Trigonal Al3B3N4P2 from first principles

The starting structure is that of BN (P6_3/mmc), with 1/2 of the B replaced by Al and 1/3 of the N replaced by P in one ordered arrangement.

Method
rev-vdW-DF2: plane-wave DFT (VASP), gave the structure

Computing times, on virtual CPUs of a shared server
Method | k-points | One run
rev-vdW-DF2 (VASP) | 12×12×2 | 3.1 min on 1 CPU
TPSS (VASP) | 12×12×2 | 25 min on 1 CPU
One run is the wall time to compute the 12-atom cell from scratch, at fixed geometry with those k-points, plus any analysis of its bands, orbitals and charges, which differs between methods.

A machine-learned potential finds that this structure, once disturbed, distorts and gains at least 398 meV per atom. The density of states is a broadened average over interpolated bands, and can be 20% or more from the value at the Fermi level itself. The formation energy's elemental references include orthorhombic P.

Structure
The crystal is trigonal (P3m1). Its primitive cell in POSCAR format:
Al3B3N4P2
1.0
2.9494 0 0
-1.4747 2.5542 0
0 0 21.2546
B N Al P
3 4 3 2
Direct
0.3333 0.6667 0.2417
0.3333 0.6667 0.4133
0.3333 0.6667 0.9085
0 0 0.4135
0.6667 0.3333 0.575
0 0 0.7459
0.6667 0.3333 0.9084
0.3333 0.6667 0.1425
0.3333 0.6667 0.575
0.3333 0.6667 0.746
0 0 0.0617
0.6667 0.3333 0.2684

Properties
Method | Formation energy (eV/atom) | Volume per atom (Å³) | Density of states within 0.4 eV of E_F (states/eV per atom)
rev-vdW-DF2 | −0.206 | 13.34 | 0.14

It has no band gap in rev-vdW-DF2, and the states at the Fermi level are mainly P p.